RuFeP4 (P2/m)

The starting structure is a calculated one from the Open Quantum Materials Database.

Structure relaxed by r2SCAN in our DFT code. Also run on that structure: the hybrid HSE06 (our DFT code). Relaxed separately: PBEsol (our DFT code) and the machine-learned potential SevenNet-0.

Computing times, on virtual CPUs of a shared AMD EPYC server
Method | k-points | One run
r2SCAN (our DFT code) | 5×9×4 | 27 s on 1 CPU
r2SCAN (VASP) | 5×9×4 | not given
PBEsol (our DFT code) | 5×9×4 | 15 s on 1 CPU
r2SCAN+rVV10 (our DFT code) | 5×9×4 | 11 s on 1 CPU
HISS (our DFT code) | 3×6×3 | 30 s on 1 CPU
HSE06 (our DFT code) | 3×6×3 | 27 s on 1 CPU
SevenNet-0 | n/a | under 1 s on 1 CPU
PBEsol+DMFT (w2dynamics) | 12×8×6 | not given
One run is the wall time to compute the 6-atom cell from scratch, at fixed geometry with those k-points, plus any analysis of its bands, orbitals and charges, which differs between methods. Semilocal runs correct the energies, forces and stresses of HISS (our DFT code) and HSE06 (our DFT code) for a coarse k-mesh, and a single run's time leaves them out. DMFT's k-points and times are for primitive cells, which can have fewer atoms, and one run covers its bands and all the iterations of its loop.

The properties listed below are for a state with no moment on Fe. The formation energy's elemental references include orthorhombic P. The HSE06 k-mesh is coarse, which can put its gap about 0.1 eV off.

The crystal is monoclinic (P2/m). Its primitive cell in POSCAR format:
RuFeP4
1.0
5.0228 0 0
0 -2.8204 0
0.004 0 -5.771
P Fe Ru
4 1 1
Direct
0.1585 0 0.3651
0.8415 0 0.6348
0.3247 0.5 0.8779
0.6753 0.5 0.1221
0 0 0
0.5 0.5 0.5

Property | Method and value
Band gap (eV) | r2SCAN gives 0.48, HSE06 gives 1.14, PBEsol gives 0.24
Formation energy (eV/atom) | r2SCAN gives −0.541, PBEsol gives −0.680, SevenNet-0 gives −0.570
Volume per atom (Å³) | r2SCAN gives 13.63, PBEsol gives 13.32, SevenNet-0 gives 13.79
Bulk modulus (GPa) | PBEsol gives 202, SevenNet-0 gives 164
Harmonic-mean electron mass (m_e) | r2SCAN gives 1.108, HSE06 gives 0.739
Harmonic-mean hole mass (m_e) | HSE06 gives 0.31
Shear modulus (GPa) | PBEsol gives 154, SevenNet-0 gives 46
Debye temperature from elasticity (K) | PBEsol gives 713, SevenNet-0 gives 399

In r2SCAN the gap is indirect; the valence edge is mainly P p and Fe d; the conduction edge is mainly Fe d and Ru d. The hybrid HISS in our DFT code disagrees on the band gap, giving 1.49 eV. Dynamical mean-field theory (PBEsol+DMFT in w2dynamics; U = 6.6 eV and J = 0.82 eV on Fe d; U = 4.7 eV and J = 0.62 eV on Ru d; a static U of 2 eV on P p) describes the paramagnet at 600 K. Such results depend on U and J, and some true Mott insulators stay metals. The paramagnet is a semimetal, or has a gap too narrow to survive at this temperature. It has no large unscreened d moment.

At 0 K, PBEsol finds no imaginary vibration at the zone centre, though SevenNet-0 finds it unstable, with imaginary vibration in a supercell of 24 atoms (down to 142i cm⁻¹).